Relaxed structures: GaAlAs2

In GaAlAs2, one Al atom in 9 (site 3 of 3) was replaced by Si or Sn. All runs used one cell of 36 atoms, in which the atoms and the lattice relaxed.

Si substituting for Al (site 3 of 3) in GaAlAs2 (P3m1), 1 in 9, relaxed in r2SCAN (VASP):
{"group": "P31m", "cell": {"a": 6.94, "c": 19.697}, "sites": [["Al", "1a", 0, 0, 0.4992], ["Al", "2b", "1/3", "2/3", 0.5003], ["Al", "2b", "1/3", "2/3", 0.8342], ["Al", "3c", 0, 0.332, 0.6667], ["As", "1a", 0, 0, 0.2918], ["As", "1a", 0, 0, 0.6246], ["As", "1a", 0, 0, 0.9557], ["As", "2b", "1/3", "2/3", 0.291], ["As", "2b", "1/3", "2/3", 0.626], ["As", "2b", "1/3", "2/3", 0.9579], ["As", "3c", 0, 0.3299, 0.7925], ["As", "3c", 0, 0.3321, 0.1242], ["As", "3c", 0, 0.334, 0.4585], ["Ga", "1a", 0, 0, 0.1668], ["Ga", "2b", "1/3", "2/3", 0.1658], ["Ga", "3c", 0, 0.334, 0.333], ["Ga", "3c", 0, 0.3349, 0.9994], ["Si", "1a", 0, 0, 0.8329]]}

Si substituting for Al (site 3 of 3) in GaAlAs2 (P3m1), 1 in 9, relaxed in PBEsol (VASP):
{"group": "P31m", "cell": {"a": 6.931, "c": 19.726}, "sites": [["Al", "1a", 0, 0, 0.4982], ["Al", "2b", "1/3", "2/3", 0.5001], ["Al", "2b", "1/3", "2/3", 0.8351], ["Al", "3c", 0, 0.3308, 0.6663], ["As", "1a", 0, 0, 0.2918], ["As", "1a", 0, 0, 0.6236], ["As", "1a", 0, 0, 0.9559], ["As", "2b", "1/3", "2/3", 0.2906], ["As", "2b", "1/3", "2/3", 0.626], ["As", "2b", "1/3", "2/3", 0.9587], ["As", "3c", 0, 0.3265, 0.7923], ["As", "3c", 0, 0.3318, 0.1245], ["As", "3c", 0, 0.3344, 0.4579], ["Ga", "1a", 0, 0, 0.1672], ["Ga", "2b", "1/3", "2/3", 0.1658], ["Ga", "3c", 0, 0.3342, 0.3326], ["Ga", "3c", 0, 0.3345, 0.9999], ["Si", "1a", 0, 0, 0.834]]}

Sn substituting for Al (site 3 of 3) in GaAlAs2 (P3m1), 1 in 9, spin-polarized, relaxed in r2SCAN (VASP):
{"group": "P31m", "cell": {"a": 6.977, "c": 19.861}, "sites": [["Al", "1a", 0, 0, 0.5003], ["Al", "2b", "1/3", "2/3", 0.4975], ["Al", "2b", "1/3", "2/3", 0.8347], ["Al", "3c", 0, 0.338, 0.6633], ["As", "1a", 0, 0, 0.2909], ["As", "1a", 0, 0, 0.6259], ["As", "1a", 0, 0, 0.9667], ["As", "2b", "1/3", "2/3", 0.2926], ["As", "2b", "1/3", "2/3", 0.6216], ["As", "2b", "1/3", "2/3", 0.959], ["As", "3c", 0, 0.3318, 0.4578], ["As", "3c", 0, 0.3354, 0.1268], ["As", "3c", 0, 0.3606, 0.7873], ["Ga", "1a", 0, 0, 0.1664], ["Ga", "2b", "1/3", "2/3", 0.1686], ["Ga", "3c", 0, 0.3318, 0.3331], ["Ga", "3c", 0, 0.3379, 0.003], ["Sn", "1a", 0, 0, 0.832]]}

Sn substituting for Al (site 3 of 3) in GaAlAs2 (P3m1), 1 in 9, spin-polarized, relaxed in PBEsol (VASP):
{"group": "P31m", "cell": {"a": 6.971, "c": 19.858}, "sites": [["Al", "1a", 0, 0, 0.5], ["Al", "2b", "1/3", "2/3", 0.4971], ["Al", "2b", "1/3", "2/3", 0.8353], ["Al", "3c", 0, 0.3375, 0.663], ["As", "1a", 0, 0, 0.2906], ["As", "1a", 0, 0, 0.6256], ["As", "1a", 0, 0, 0.9672], ["As", "2b", "1/3", "2/3", 0.2924], ["As", "2b", "1/3", "2/3", 0.6214], ["As", "2b", "1/3", "2/3", 0.9597], ["As", "3c", 0, 0.3318, 0.4572], ["As", "3c", 0, 0.3354, 0.127], ["As", "3c", 0, 0.3588, 0.7873], ["Ga", "1a", 0, 0, 0.1663], ["Ga", "2b", "1/3", "2/3", 0.1686], ["Ga", "3c", 0, 0.3319, 0.3328], ["Ga", "3c", 0, 0.338, 0.0035], ["Sn", "1a", 0, 0, 0.8327]]}
